Zr2Mo2CN (I-4m2)

This crystal was built from Ti2Mo2CN (I-4m2; itself made from Ti2N by substitution) by replacing Ti by Zr.

Structure relaxed by PBEsol in our DFT code. Relaxed separately: the machine-learned potential MACE-MPA-0.

Computing times, on virtual CPUs of a shared Intel Xeon (Granite Rapids) server
Method | k-points | One run
PBEsol (our DFT code) | 12×12×12 | 96 s on 1 CPU
r2SCAN (our DFT code) | 12×12×12 | 2.4 min on 1 CPU
MACE-MPA-0 | n/a | under 1 s on 1 CPU
One run is the wall time to compute the 6-atom cell from scratch, at fixed geometry with those k-points, plus any analysis of its bands, orbitals and charges, which differs between methods.

The formation energy's elemental references include diamond-cubic C. The plasma energy is the unscreened one, from the bands' slopes on the Fermi surface, which was sampled on a fine grid of its own, and not on the k-mesh. It is not the plasmon's energy, which is shifted by transitions between bands. Among metals that have been measured, Drude fits to optical data mostly come within 10% of such values for simple and noble metals. They are up to about 40% lower for transition metals and their compounds, and lower still for strongly correlated ones. The mean over directions is a root mean square. The product ρλ of resistivity and mean free path follows from the Fermi surface alone, which was sampled on a fine grid of its own, and not on the k-mesh. It assumes one mean free path λ for all electrons, and gives neither ρ nor λ by itself. The smaller it is, the less resistivity a thin film's or wire's surfaces add. As a guide to real films it is rough: among metals that have been measured, fits to resistivity against thickness match it for some, and are larger for most, at times tenfold. The mean over directions is a harmonic one, and can be far from the value in any one direction: here the values in the basal plane and along c differ by a factor of up to 1.7.

The crystal is tetragonal (I-4m2). Its primitive cell in fractional coordinates:
a, b, c = 5.315, 5.315, 5.315 Å; α, β, γ = 130.65°, 130.65°, 72.36°
C 0.75 0.25 0.5
N 0 0 0
Zr 0.2504 0.2504 0
Zr 0.7496 0.7496 0
Mo 0.986 0.486 0.5
Mo 0.514 0.014 0.5

Property | Method and value
Formation energy (eV/atom) | PBEsol gives −0.548, MACE-MPA-0 gives −0.465
Volume per atom (Å³) | PBEsol gives 14.08, MACE-MPA-0 gives 14.08
Drude plasma energy (mean over directions), in eV | PBEsol gives 3.08
Resistivity times mean free path, ρλ (mean over directions), in 10⁻¹⁶ Ω m² | PBEsol gives 13.1

It has no band gap in PBEsol, and the states at the Fermi level are mainly Mo d and Zr d.

At 0 K, PBEsol in the program VASP finds no imaginary vibration at the zone centre, though MACE-MPA-0 finds it unstable, with imaginary vibration at the zone centre (down to 154i cm⁻¹).